BaCa2Sn4 (Immm)

The starting structure is a calculated one from the Alexandria database (agm005936356).

How was it computed?
Structure relaxed by PBEsol in a DFT program. Relaxed separately: the hybrid HSE06, the machine-learned potential MACE-MPA-0 and r2SCAN.

Computing times, on virtual CPUs of a shared AMD EPYC server
Method | k-points | One run
PBEsol | 8×8×8 | 71 s on 1 CPU
r2SCAN | 8×8×8 | 74 s on 1 CPU
HSE06 | 7×7×7 | 48 s on 12 CPUs
MACE-MPA-0 | n/a | under 1 s on 1 CPU
One run is the wall time to compute the 7-atom cell from scratch, at fixed geometry with those k-points, plus any analysis of its bands, orbitals and charges, which differs between methods.

HSE06 tends to make a metal's bands too wide and its moments too large, so a GGA is often nearer to measurement. The density of states is a broadened average over interpolated bands, and can be 20% or more from the value at the Fermi level itself.

Where are the atoms?
The crystal is orthorhombic (Immm). Its primitive cell in POSCAR format:
BaCa2Sn4
1.0
-4.4983 0 0
0 4.8389 0
2.2492 -2.4194 -10.1567
Ca Sn Ba
2 4 1
Direct
0.3177 0.8177 0.6354
0.6823 0.1823 0.3646
0.5731 0.5731 0.1463
0.4269 0.4269 0.8537
0.1615 0.6615 0.323
0.8385 0.3385 0.677
0 0 0

What does the calculation predict?
Property | Method and value
Formation energy (eV/atom) | PBEsol gives −0.647, HSE06 gives −0.617, MACE-MPA-0 gives −0.596, r2SCAN gives −0.684
Volume per atom (Å³) | PBEsol gives 31.58, HSE06 gives 32.87, MACE-MPA-0 gives 32.89, r2SCAN gives 32.85
Bulk modulus (GPa) | PBEsol gives 38, HSE06 gives 36, r2SCAN gives 37
Density of states at E_F (states/eV per atom) | PBEsol gives 0.47, HSE06 gives 0.36, r2SCAN gives 0.40
Shear modulus (GPa) | PBEsol gives 19, HSE06 gives 19, r2SCAN gives 20
Debye temperature from elasticity (K) | PBEsol gives 199, HSE06 gives 203, r2SCAN gives 207
Highest phonon at Γ (cm⁻¹) | PBEsol gives 178, MACE-MPA-0 gives 154, r2SCAN gives 177

It has no band gap in PBEsol. It has none in HSE06 either.

What is known of its stability?
At 0 K, PBEsol finds no imaginary vibration at the zone centre, though MACE-MPA-0 finds a vibration that is very soft or unstable.